Crystal record: CoRuZrSi2 (F222)

This crystal was built from Co2ZrSi2 (I4/mmm) by replacing 50% of the Co by Pd in an ordered pattern, then rearranging the Co and Pd atoms into a pattern of space group F222, then replacing Pd by Ru.

The geometry is from r2SCAN (500 eV cutoff) under symmetry constraints. Values from the hybrid HSE06 and PBEsol follow a separate relaxation.

Computing times, on virtual CPUs of a shared AMD EPYC server
Method | k-points | One run
r2SCAN | 7×7×7 | 4.1 min on 1 CPU
PBEsol | 7×7×7 | 2.7 min on 1 CPU
r2SCAN+rVV10 | 7×7×7 | 1.7 min on 2 CPUs
HSE06 | 7×7×7 | 92 s on 16 CPUs
One run is the wall time to compute the 15-atom cell from scratch, at fixed geometry with those k-points, plus any analysis of its bands, orbitals and charges, which differs between methods.

The properties listed below are for a state with no moment on Co. HSE06 tends to make a metal's bands too wide and its moments too large, so a GGA is often nearer to measurement. The density of states is a broadened average over interpolated bands, and can be 20% or more from the value at the Fermi level itself.

The crystal is orthorhombic (F222). Its primitive cell in POSCAR format:
CoRuZrSi2
1.0
3.8788 -3.8792 0
-1.9394 1.9396 4.7662
-7.7946 -3.9151 0
Si Co Ru Zr
6 3 3 3
Direct
0.363 0.7515 0.9997
0.7103 0.7538 0.6667
0.0551 0.7515 0.3337
0.9564 0.2462 0.6667
0.2785 0.2485 0.3337
0.6367 0.2485 0.9997
0.9176 0.5 0.8352
0.249 0.5 0.4981
0.0833 0.5 0.1667
0.5833 0.5 0.1667
0.4154 0.5 0.8308
0.7512 0.5 0.5025
0.0006 0 0.0013
0.3333 0 0.6667
0.666 0 0.3321

At 0 K, the machine-learned potential PET-OMat-S finds no imaginary vibration in a supercell of 60 atoms.

Method | Formation energy (eV/atom) | Volume per atom (Å³) | Density of states within 0.4 eV of E_F (states/eV per atom)
r2SCAN | −0.782 | 14.43 | 0.46
HSE06 | −0.807 | 14.27 | 0.31
PBEsol | −0.835 | 14.25 | 0.53

It has no band gap in r2SCAN, and the states at the Fermi level are mainly Zr d, Co d and Ru d. It has none in HSE06 either.